Crystal record: PbMg5S4Se2 (P3m1)

PbMg5S4Se2 was modelled from PbCd5S4Se2 (P3m1; itself made from CdS by substitution) by replacing Cd by Mg.

Structure relaxed by r2SCAN in the program VASP. Also run on that structure: the hybrid HSE06 (VASP).

Computing times, on virtual CPUs of a shared Intel Xeon server
Method | k-points | One run
r2SCAN (VASP) | 7×7×1 | not given
r2SCAN (GPAW) | 7×7×1 | 17 min on 6 CPUs
TPSS (VASP) | 7×7×1 | not given
PBE0 (VASP) | 4×4×1 | not given
HSE06 (VASP) | 4×4×1 | not given
One run is the wall time to compute the 12-atom cell from scratch, at fixed geometry with those k-points, plus any analysis of its bands, orbitals and charges, which differs between methods.

A machine-learned potential finds that this structure, once disturbed, distorts and gains at least 25 meV per atom. Spin-orbit coupling is left out of the properties listed below, though the crystal holds Pb. The formation energy's elemental references include the S8 molecule.

data_PbMg5S4Se2
_symmetry_space_group_name_H-M 'P3m1'
_symmetry_Int_Tables_number 156
_cell_length_a 4.115
_cell_length_b 4.115
_cell_length_c 20.749
_cell_angle_alpha 90
_cell_angle_beta 90
_cell_angle_gamma 120
loop_
_atom_site_label
_atom_site_fract_x
_atom_site_fract_y
_atom_site_fract_z
S1 0.3333 0.6667 0.6349
S2 0 0 0.4846
S3 0.3333 0.6667 0.9359
S4 0 0 0.7854
Se1 0.3333 0.6667 0.3226
Se2 0 0 0.0928
Mg1 0 0 0.966
Mg2 0.3333 0.6667 0.5153
Mg3 0 0 0.3653
Mg4 0.3333 0.6667 0.8165
Mg5 0 0 0.6659
Pb1 0.3333 0.6667 0.1689

Band gap (eV): r2SCAN gives 1.72, HSE06 gives 2.12
Formation energy (eV/atom): r2SCAN gives −1.403
Volume per atom (Å³): r2SCAN gives 25.35
Harmonic-mean electron mass (m_e): r2SCAN gives 1.145

In r2SCAN the gap is indirect; the valence edge is mainly Se p; the conduction edge is mainly Pb p and Se p. PBE0 typically makes a semiconductor's gap 0.5 eV too wide. The hybrid PBE0 in the program VASP disagrees on the band gap, giving 2.78 eV.

At 0 K, the machine-learned potential PET-OMat-S finds a vibration that is very soft or unstable.